Relaxed structures: Mg3CrPt12

In Mg3CrPt12, one Pt atom in 24 (site 3 of 5) was replaced by Co or Pd. All runs used one cell of 32 atoms, in which the atoms and the lattice relaxed.

Mg3CrPt12 (P4/mmm), spin-polarized, relaxed in PBEsol:
{"group": "P4/mmm", "cell": {"a": 3.892, "c": 15.603}, "sites": [["Cr", "1b", 0, 0, 0.5], ["Mg", "1a", 0, 0, 0], ["Mg", "2g", 0, 0, 0.2502], ["Pt", "1c", 0.5, 0.5, 0], ["Pt", "1d", 0.5, 0.5, 0.5], ["Pt", "2h", 0.5, 0.5, 0.2522], ["Pt", "4i", 0, 0.5, 0.1256], ["Pt", "4i", 0, 0.5, 0.3796]]}

Co substituting for Pt (site 3 of 5) in Mg3CrPt12 (P4/mmm), 1 in 24, spin-polarized, relaxed in PBEsol:
{"group": "I4mm", "cell": {"a": 5.5, "c": 31.032}, "sites": [["Co", "2a", 0, 0, 0.1256], ["Cr", "4b", 0, 0.5, 0.2492], ["Mg", "4b", 0, 0.5, 0.0008], ["Mg", "4b", 0, 0.5, 0.1254], ["Mg", "4b", 0, 0.5, 0.3748], ["Pt", "2a", 0, 0, 0.0008], ["Pt", "2a", 0, 0, 0.2493], ["Pt", "2a", 0, 0, 0.3738], ["Pt", "2a", 0, 0, 0.5007], ["Pt", "2a", 0, 0, 0.626], ["Pt", "2a", 0, 0, 0.7493], ["Pt", "2a", 0, 0, 0.874], ["Pt", "8c", 0.2476, 0.2476, 0.0645], ["Pt", "8c", 0.248, 0.248, 0.1882], ["Pt", "8c", 0.2498, 0.2498, 0.8098], ["Pt", "8c", 0.25, 0.25, 0.4375]]}

Pd substituting for Pt (site 3 of 5) in Mg3CrPt12 (P4/mmm), 1 in 24, spin-polarized, relaxed in PBEsol:
{"group": "I4mm", "cell": {"a": 5.501, "c": 31.238}, "sites": [["Cr", "4b", 0, 0.5, 0.2498], ["Mg", "4b", 0, 0.5, 0.1252], ["Mg", "4b", 0, 0.5, 0.3748], ["Mg", "4b", 0, 0.5, 0.5], ["Pd", "2a", 0, 0, 0.1263], ["Pt", "2a", 0, 0, 0.0001], ["Pt", "2a", 0, 0, 0.2499], ["Pt", "2a", 0, 0, 0.3738], ["Pt", "2a", 0, 0, 0.4998], ["Pt", "2a", 0, 0, 0.626], ["Pt", "2a", 0, 0, 0.7504], ["Pt", "2a", 0, 0, 0.874], ["Pt", "8c", 0.2496, 0.2496, 0.0627], ["Pt", "8c", 0.2497, 0.2497, 0.69], ["Pt", "8c", 0.2499, 0.2499, 0.3102], ["Pt", "8c", 0.25, 0.25, 0.4371]]}

Pd substituting for Pt (site 3 of 5) in Mg3CrPt12 (P4/mmm), 1 in 24, spin-polarized, relaxed in r2SCAN (doubtful):
{"group": "I4mm", "cell": {"a": 5.536, "c": 31.443}, "sites": [["Cr", "4b", 0, 0.5, 0.2499], ["Mg", "4b", 0, 0.5, 0.125], ["Mg", "4b", 0, 0.5, 0.375], ["Mg", "4b", 0, 0.5, 0.4999], ["Pd", "2a", 0, 0, 0.1259], ["Pt", "2a", 0, 0, 0], ["Pt", "2a", 0, 0, 0.2499], ["Pt", "2a", 0, 0, 0.3742], ["Pt", "2a", 0, 0, 0.4998], ["Pt", "2a", 0, 0, 0.6254], ["Pt", "2a", 0, 0, 0.7505], ["Pt", "2a", 0, 0, 0.8746], ["Pt", "8c", 0.2494, 0.2494, 0.6889], ["Pt", "8c", 0.2495, 0.2495, 0.0625], ["Pt", "8c", 0.2497, 0.2497, 0.8113], ["Pt", "8c", 0.2499, 0.2499, 0.4373]]}
